Relaxed structures: La4IrSeS2

A uniaxial stress strained La4IrSeS2 along [001]. Positive strain is tensile. Indices refer to the conventional cell of the ordered crystal (P2/m). The atoms and the rest of the lattice relaxed, so that the only stress is the imposed one.

La4IrSeS2 (P2/m), -2.4% uniaxial strain along [001], relaxed in r2SCAN (VASP):
{"group": "P2/m", "cell": {"a": 7.295, "b": 4.194, "c": 7.424, "beta": 109.6}, "sites": [["Ir", "1a", 0, 0, 0], ["La", "2m", 0.2428, 0, 0.743], ["La", "2n", 0.2305, 0.5, 0.2361], ["S", "1f", 0, 0.5, 0.5], ["S", "1g", 0.5, 0, 0.5], ["Se", "1e", 0.5, 0.5, 0]]}

La4IrSeS2 (P2/m), -2.4% uniaxial strain along [001], relaxed in PBEsol (VASP):
{"group": "P2/m", "cell": {"a": 7.137, "b": 4.153, "c": 7.292, "beta": 109.1}, "sites": [["Ir", "1a", 0, 0, 0], ["La", "2m", 0.2404, 0, 0.745], ["La", "2n", 0.2385, 0.5, 0.245], ["S", "1f", 0, 0.5, 0.5], ["S", "1g", 0.5, 0, 0.5], ["Se", "1e", 0.5, 0.5, 0]]}

La4IrSeS2 (P2/m), -1.2% uniaxial strain along [001], relaxed in r2SCAN (VASP):
{"group": "P2/m", "cell": {"a": 7.384, "b": 4.181, "c": 7.41, "beta": 109.89}, "sites": [["Ir", "1a", 0, 0, 0], ["La", "2m", 0.2435, 0, 0.7413], ["La", "2n", 0.2286, 0.5, 0.2341], ["S", "1f", 0, 0.5, 0.5], ["S", "1g", 0.5, 0, 0.5], ["Se", "1e", 0.5, 0.5, 0]]}

La4IrSeS2 (P2/m), -1.2% uniaxial strain along [001], relaxed in PBEsol (VASP):
{"group": "P2/m", "cell": {"a": 7.225, "b": 4.14, "c": 7.258, "beta": 109.14}, "sites": [["Ir", "1a", 0, 0, 0], ["La", "2m", 0.2403, 0, 0.7444], ["La", "2n", 0.2376, 0.5, 0.2443], ["S", "1f", 0, 0.5, 0.5], ["S", "1g", 0.5, 0, 0.5], ["Se", "1e", 0.5, 0.5, 0]]}

La4IrSeS2 (P2/m), +1.2% uniaxial strain along [001], relaxed in r2SCAN (VASP):
{"group": "P2/m", "cell": {"a": 7.371, "b": 4.16, "c": 7.564, "beta": 110.4}, "sites": [["Ir", "1a", 0, 0, 0], ["La", "2m", 0.2605, 0, 0.7561], ["La", "2n", 0.2316, 0.5, 0.226], ["S", "1e", 0.5, 0.5, 0], ["S", "1g", 0.5, 0, 0.5], ["Se", "1f", 0, 0.5, 0.5]]}

La4IrSeS2 (P2/m), +1.2% uniaxial strain along [001], relaxed in PBEsol (VASP):
{"group": "P2/m", "cell": {"a": 7.198, "b": 4.116, "c": 7.401, "beta": 109.39}, "sites": [["Ir", "1a", 0, 0, 0], ["La", "2m", 0.2574, 0, 0.7595], ["La", "2n", 0.2424, 0.5, 0.2356], ["S", "1e", 0.5, 0.5, 0], ["S", "1g", 0.5, 0, 0.5], ["Se", "1f", 0, 0.5, 0.5]]}

La4IrSeS2 (P2/m), +2.4% uniaxial strain along [001], relaxed in r2SCAN (VASP):
{"group": "P2/m", "cell": {"a": 7.351, "b": 4.151, "c": 7.653, "beta": 110.66}, "sites": [["Ir", "1a", 0, 0, 0], ["La", "2m", 0.2613, 0, 0.7562], ["La", "2n", 0.2307, 0.5, 0.2251], ["S", "1e", 0.5, 0.5, 0], ["S", "1g", 0.5, 0, 0.5], ["Se", "1f", 0, 0.5, 0.5]]}

La4IrSeS2 (P2/m), +2.4% uniaxial strain along [001], relaxed in PBEsol (VASP):
{"group": "P2/m", "cell": {"a": 7.17, "b": 4.106, "c": 7.488, "beta": 109.59}, "sites": [["Ir", "1a", 0, 0, 0], ["La", "2m", 0.2583, 0, 0.7593], ["La", "2n", 0.2414, 0.5, 0.2346], ["S", "1e", 0.5, 0.5, 0], ["S", "1g", 0.5, 0, 0.5], ["Se", "1f", 0, 0.5, 0.5]]}

La4IrSeS2 (P2/m), +2.4% uniaxial strain along [001], other dimensions held, relaxed in r2SCAN (VASP):
{"group": "P2/m", "cell": {"a": 7.411, "b": 4.17, "c": 7.653, "beta": 110.56}, "sites": [["Ir", "1a", 0, 0, 0], ["La", "2m", 0.2609, 0, 0.7561], ["La", "2n", 0.2293, 0.5, 0.2238], ["S", "1e", 0.5, 0.5, 0], ["S", "1g", 0.5, 0, 0.5], ["Se", "1f", 0, 0.5, 0.5]]}

La4IrSeS2 (P2/m), +2.4% uniaxial strain along [001], other dimensions held, relaxed in PBEsol (VASP):
{"group": "P2/m", "cell": {"a": 7.245, "b": 4.128, "c": 7.488, "beta": 109.66}, "sites": [["Ir", "1a", 0, 0, 0], ["La", "2m", 0.2582, 0, 0.7592], ["La", "2n", 0.2399, 0.5, 0.2333], ["S", "1e", 0.5, 0.5, 0], ["S", "1g", 0.5, 0, 0.5], ["Se", "1f", 0, 0.5, 0.5]]}
